Relaxed structures: SnSi4C5

One point defect at a time was put into SnSi4C5: C vacancy (site 2 of 5); C vacancy (site 4 of 5); Sn-on-Si antisite (site 3 of 4). The perfect cell has 30 atoms. Its lattice was held, and the atoms relaxed.

A neutral C vacancy (site 2 of 5) in SnSi4C5 (R3m), 30-atom cell, relaxed in PBE:
29
Lattice="0 -5.5319 0 4.7908 -2.766 0 -1.5969 0.922 13.14" pbc="T T T"
C 0.049 -5.555 0.117
C 3.238 -5.563 0.117
C 1.664 -2.805 0.162
Si 0.042 -3.708 0.726
Si 1.635 -0.949 0.726
Si 3.282 -3.739 0.867
C -0.023 -3.634 2.616
C 1.539 -0.929 2.616
Si 3.112 -5.551 3.187
Si -0.024 -5.452 3.187
Si 1.525 -2.724 3.265
C 3.158 -5.496 5.101
C -0.049 0.013 5.101
C 1.562 -2.746 5.151
Si 1.567 -4.592 5.734
Si -0.04 -1.821 5.734
Si 3.163 -1.827 5.734
C 3.184 -7.365 7.591
C 1.582 -4.607 7.591
C -0.017 -1.834 7.588
Sn -0.009 -3.678 8.536
Sn 3.183 -3.681 8.539
Sn 1.584 -0.919 8.536
C 1.63 -6.473 10.76
C 0.033 -3.708 10.76
C 3.235 -3.712 10.777
Si 1.632 -4.624 11.356
Si 0.055 -1.875 11.373
Si 3.223 -1.867 11.356

A neutral C vacancy (site 4 of 5) in SnSi4C5 (R3m), 30-atom cell, relaxed in PBE:
29
Lattice="0 -5.5319 0 4.7908 -2.766 0 -1.5969 0.922 13.14" pbc="T T T"
C 3.194 -5.531 0.113
C 1.596 -2.766 0.113
C 0.001 -0.001 0.118
Si -0.002 -3.688 0.725
Si 3.193 -3.687 0.725
Si 1.6 -0.924 0.726
C -0.003 -3.689 2.625
C 3.193 -3.685 2.625
C 1.599 -0.923 2.626
Si 3.193 -5.532 3.226
Si 1.596 -2.766 3.226
Si -0.001 0.001 3.227
C 3.193 -5.511 5.121
C 1.578 -2.776 5.121
C 0.016 -0.009 5.123
Si 1.596 -4.609 5.727
Si -0.001 -1.844 5.727
Si 3.191 -1.843 5.729
C 1.599 -4.609 7.616
C 0 -1.846 7.616
Sn -0.138 -3.77 8.55
Sn 3.196 -3.527 8.55
Sn 1.737 -1.003 8.544
C 0.011 -3.682 10.786
C 3.194 -3.7 10.786
C 1.588 -0.917 10.784
Si 1.598 -4.61 11.351
Si 0.001 -1.844 11.351
Si 3.195 -1.844 11.369

A neutral Sn-on-Si antisite (site 3 of 4) in SnSi4C5 (R3m), 30-atom cell, relaxed in PBE:
30
Lattice="0 -5.5319 0 4.7908 -2.766 0 -1.5969 0.922 13.14" pbc="T T T"
C 3.194 -5.528 0.11
C 1.594 -2.768 0.11
C 0.003 -0.002 0.091
Si -0.006 -3.693 0.714
Si 3.195 -3.68 0.714
Si 1.602 -0.925 0.714
C -0.014 -3.698 2.602
C 3.196 -3.671 2.602
C 1.609 -0.929 2.602
Si 3.194 -5.502 3.202
Si 1.571 -2.781 3.202
Si 0.026 -0.015 3.205
C 3.194 -5.351 5.07
C 1.44 -2.857 5.07
C 0.157 -0.09 5.072
Si 1.597 -4.61 5.727
Si 0 -1.844 5.727
Sn 3.193 -1.844 5.771
C 1.597 -4.61 7.585
C 0 -1.844 7.585
C 3.193 -1.844 7.859
Sn 0.046 -3.662 8.588
Sn 3.194 -3.741 8.588
Sn 1.551 -0.896 8.59
C 0.015 -3.679 10.783
C 3.194 -3.705 10.783
C 1.582 -0.913 10.787
Si 3.195 -1.845 11.34
Si 1.597 -4.608 11.37
Si -0.001 -1.845 11.37
